Relaxed structures: Bi2O2S

In Bi2O2S, one O atom in 10 was replaced by N or P. All runs used one cell of 25 atoms, in which the atoms and the lattice relaxed.

P substituting for O in Bi2O2S (I4/mmm), 1 in 10, relaxed in PBEsol (VASP):
{"group": "I-4", "cell": {"a": 8.697, "c": 12.044}, "sites": [["Bi", "4e", 0, 0, 0.3568], ["Bi", "8g", 0.1033, 0.2971, 0.8513], ["Bi", "8g", 0.1238, 0.2878, 0.1293], ["O", "2d", 0, 0.5, 0.75], ["O", "8g", 0.1028, 0.7974, 0.7494], ["O", "8g", 0.1043, 0.813, 0.2542], ["P", "2c", 0, 0.5, 0.25], ["S", "2a", 0, 0, 0], ["S", "8g", 0.0935, 0.3013, 0.4939]]}
